Tetragonal Ca3Ag2 from first principles

This crystal was derived from Sr3Hg2 (P4/mbm) by replacing Sr by Ca, then replacing Hg by Ag.

Method
We optimised the atoms and lattice with plane-wave PBE, keeping the symmetry. For comparison we relaxed it with the machine-learned potential SevenNet-l3i5.

Computing times, on virtual CPUs of a shared Intel Xeon (Granite Rapids) server
Method | k-points | One run
PBE | 4×4×8 | 35 s on 1 CPU
SevenNet-l3i5 | n/a | under 1 s on 1 CPU
One run is the wall time to compute the 10-atom cell from scratch, at fixed geometry with those k-points, plus any analysis of its bands, orbitals and charges, which differs between methods.

The density of states is a broadened average over interpolated bands, and can be 20% or more from the value at the Fermi level itself. PBE: This metal's shear constants change too much with the k-mesh or smearing to give.

Structure
The crystal is tetragonal (P4/mbm). Its primitive cell in extended XYZ format, in Å:
10
Lattice="0 -5.779 5.779 0 5.779 5.779 -4.3787 0 0" pbc="T T T"
Ca 0 0 5.779
Ca 0 0 0
Ca -2.189 -2.889 6.767
Ca -2.189 0.988 8.668
Ca -2.189 2.889 4.791
Ca -2.189 -0.988 2.889
Ag 0 -2.889 4.36
Ag 0 -1.419 8.668
Ag 0 1.419 2.889
Ag 0 2.889 7.198

Properties
Property | PBE | SevenNet-l3i5
Formation energy (eV/atom) | −0.300 | −0.297
Volume per atom (Å³) | 29.25 | 29.47
Bulk modulus (GPa) | 32 | 33
Density of states at E_F (states/eV per atom) | 0.79 | n/a
Highest phonon at Γ (cm⁻¹) | 179 | 172

It has no band gap in PBE. With 5×5×10 k-points in place of 4×4×8, PBE gives a density of states at E_F of 0.71 states/eV per atom.

Stability
At 0 K, PBE finds no imaginary vibration at the zone centre.